Relaxed structures: DyCo2BC

Superlattices of DyCo2BC and LaCo2BC were built with (110) interfaces. Each has n planes of Dy and then n of La, and n was varied. Each stands free: its atoms and lattice relaxed, so the two kinds of layer share one in-plane lattice. The two pure crystals are given unstrained, in the same structure.

DyCo2BC (I4mm), spin-polarized, relaxed in r2SCAN (VASP):
{"group": "I4mm", "cell": {"a": 3.429, "c": 9.711}, "sites": [["B", "2a", 0, 0, 0.3483], ["C", "2a", 0, 0, 0.6542], ["Co", "4b", 0, 0.5, 0.247], ["Dy", "2a", 0, 0, 0.0035]]}

LaDyCo4B2C2 (Amm2), 1 + 1 superlattice, spin-polarized, not the ground state, relaxed in r2SCAN (VASP):
{"group": "Amm2", "cell": {"a": 4.871, "b": 4.871, "c": 10.209}, "sites": [["B", "2a", 0, 0, 0.342], ["B", "2b", 0.5, 0, 0.8424], ["C", "2a", 0, 0, 0.6621], ["C", "2b", 0.5, 0, 0.1612], ["Co", "8f", 0.2511, 0.2498, 0.7465], ["Dy", "2b", 0.5, 0, 0.5026], ["La", "2a", 0, 0, 0.0039]]}

LaCo2BC (I4mm), relaxed in r2SCAN (VASP):
{"group": "I4mm", "cell": {"a": 3.449, "c": 10.596}, "sites": [["B", "2a", 0, 0, 0.339], ["C", "2a", 0, 0, 0.6659], ["Co", "4b", 0, 0.5, 0.2462], ["La", "2a", 0, 0, 0.0028]]}
